Relaxed structures: BiI

One point defect at a time was put into BiI: I-on-Bi antisite (3-fold site); Bi vacancy (5-fold site). The perfect cell has 24 atoms. Its lattice was held, and the atoms relaxed.

A neutral I-on-Bi antisite (3-fold site) in BiI (C2/m), 24-atom cell, relaxed in PBE+D3(BJ) (VASP):
24
Lattice="-7.2306 -6.5604 0.193 -7.2306 6.5604 0.193 3.0943 0 -10.1048" pbc="T T T"
Bi 0.674 0 -9.924
Bi -6.656 -2.172 -9.576
Bi -6.656 2.172 -9.576
I -9.109 0 -9.532
I -4.482 -4.072 -7.936
I -4.482 4.072 -7.936
I -4.178 0 -7.697
Bi -2.087 -2.193 -7.137
Bi -2.087 2.193 -7.137
Bi -9.93 0 -6.674
I -0.058 0 -6.217
I -7.524 -2.01 -5.99
I -7.524 2.01 -5.99
I -3.917 -2.211 -3.793
I -3.917 2.211 -3.793
I -11.202 0 -3.593
Bi -1.923 0 -2.858
Bi -9.119 -2.216 -2.495
Bi -9.119 2.216 -2.495
I -6.979 -4.381 -2.154
I -6.979 4.381 -2.154
I -7 0 -1.985
Bi -4.527 -2.177 -0.044
Bi -4.527 2.177 -0.044

A neutral Bi vacancy (5-fold site) in BiI (C2/m), 24-atom cell, relaxed in PBE+D3(BJ) (VASP):
23
Lattice="-7.2306 -6.5604 0.193 -7.2306 6.5604 0.193 3.0943 0 -10.1048" pbc="T T T"
Bi -6.814 -2.117 -9.695
Bi -6.71 2.225 -9.689
Bi 0.584 0.269 -9.544
I -4.264 -4.236 -7.679
I -4.306 0.075 -7.705
I -4.308 4.455 -7.682
Bi -2.108 -2.062 -7.261
Bi -2.213 2.283 -7.093
Bi -9.385 0.093 -6.977
I -0.098 0.087 -6.163
I -7.413 2.285 -5.958
I -7.415 -2.1 -5.922
I -3.678 -2.306 -3.868
I -4.1 2.266 -3.923
I -11.029 -0.106 -3.615
Bi -9.295 -2.467 -2.587
Bi -9.024 2.204 -2.577
I -7.017 -0.207 -1.897
I -6.992 4.26 -1.81
I -8.031 -5.207 -1.611
Bi -4.428 -1.989 -0.213
Bi -4.731 2.258 -0.05
Bi -11.927 0.094 0.061
